Relaxed structures: Be2Ge2P3Sb

In Be2Ge2P3Sb, a fraction x of the Be atoms was replaced by Mg. Every composition used one cell of 8 atoms with 2 of these sites, and the atoms and the lattice relaxed.

Be2Ge2P3Sb (C2), relaxed in r2SCAN+rVV10 (VASP):
{"group": "C2", "cell": {"a": 11.955, "b": 5.348, "c": 5.353, "beta": 116.48}, "sites": [["Be", "4c", 0.1343, 0.9871, 0.8607], ["Ge", "4c", 0.1297, 0.527, 0.3955], ["P", "2b", 0, 0.7883, 0.5], ["P", "4c", 0.2495, 0.2581, 0.7716], ["Sb", "2a", 0, 0.2218, 0]]}

Be2Ge2P3Sb (C2), relaxed in r2SCAN-L (VASP):
{"group": "C2", "cell": {"a": 11.985, "b": 5.359, "c": 5.363, "beta": 116.5}, "sites": [["Be", "4c", 0.134, 0.9877, 0.8606], ["Ge", "4c", 0.1299, 0.5265, 0.396], ["P", "2b", 0, 0.7888, 0.5], ["P", "4c", 0.2496, 0.2578, 0.773], ["Sb", "2a", 0, 0.2215, 0]]}

MgBeGe2P3Sb (P1), relaxed in PBEsol (VASP):
8
Lattice="6.1088 -2.6941 -0.013 6.1711 2.8334 -0.0436 -2.4581 -0.0552 5.0395" pbc="T T T"
Sb 5.999 -1.374 0.039
Be 10.265 0.051 0.643
P 8.663 1.408 1.305
Ge 6.755 0.208 1.945
P 4.847 1.521 2.31
Ge 3.073 0.162 3.046
P 7.436 -1.101 3.773
Mg -0.379 -0.141 4.322

MgBeGe2P3Sb (P1), relaxed in r2SCAN+rVV10 (VASP):
8
Lattice="6.1224 -2.7104 -0.019 6.1785 2.8362 -0.0448 -2.4653 -0.0482 5.0436" pbc="T T T"
Sb 6.017 -1.368 0.033
Be 10.291 0.038 0.639
P 8.673 1.409 1.296
Ge 6.77 0.203 1.943
P 4.859 1.511 2.321
Ge 3.075 0.159 3.041
P 7.446 -1.127 3.761
Mg -0.402 -0.126 4.329

MgBeGe2P3Sb (P1), relaxed in r2SCAN-L (VASP):
8
Lattice="6.1396 -2.7137 -0.0161 6.1945 2.8365 -0.04 -2.4688 -0.0459 5.041" pbc="T T T"
Sb 6.032 -1.377 0.039
Be 10.322 0.034 0.646
P 8.702 1.406 1.289
Ge 6.789 0.205 1.946
P 4.875 1.519 2.327
Ge 3.085 0.157 3.042
P 7.465 -1.131 3.77
Mg -0.404 -0.119 4.329

MgBeGe2P3Sb (P1), relaxed in HSE06 (VASP):
8
Lattice="6.1181 -2.7103 -0.0188 6.1736 2.8347 -0.0432 -2.4627 -0.0466 5.042" pbc="T T T"
Sb 6.006 -1.363 0.036
Be 10.29 0.04 0.64
P 8.668 1.406 1.3
Ge 6.767 0.2 1.944
P 4.857 1.504 2.319
Ge 3.072 0.158 3.039
P 7.445 -1.125 3.76
Mg -0.408 -0.121 4.329

Mg2Ge2P3Sb (C2), relaxed in PBEsol (VASP):
{"group": "C2", "cell": {"a": 12.261, "b": 5.866, "c": 5.997, "beta": 117.71}, "sites": [["Ge", "4c", 0.1291, 0.5236, 0.3939], ["Mg", "4c", 0.1403, 0.9836, 0.8666], ["P", "2b", 0, 0.7385, 0.5], ["P", "4c", 0.2495, 0.7646, 0.2857], ["Sb", "2a", 0, 0.2722, 0]]}

Mg2Ge2P3Sb (C2), relaxed in HSE06 (VASP):
{"group": "C2", "cell": {"a": 12.325, "b": 5.864, "c": 5.976, "beta": 117.5}, "sites": [["Ge", "4c", 0.1297, 0.5232, 0.3945], ["Mg", "4c", 0.1383, 0.9847, 0.8661], ["P", "2b", 0, 0.7366, 0.5], ["P", "4c", 0.2497, 0.7637, 0.2855], ["Sb", "2a", 0, 0.2745, 0]]}
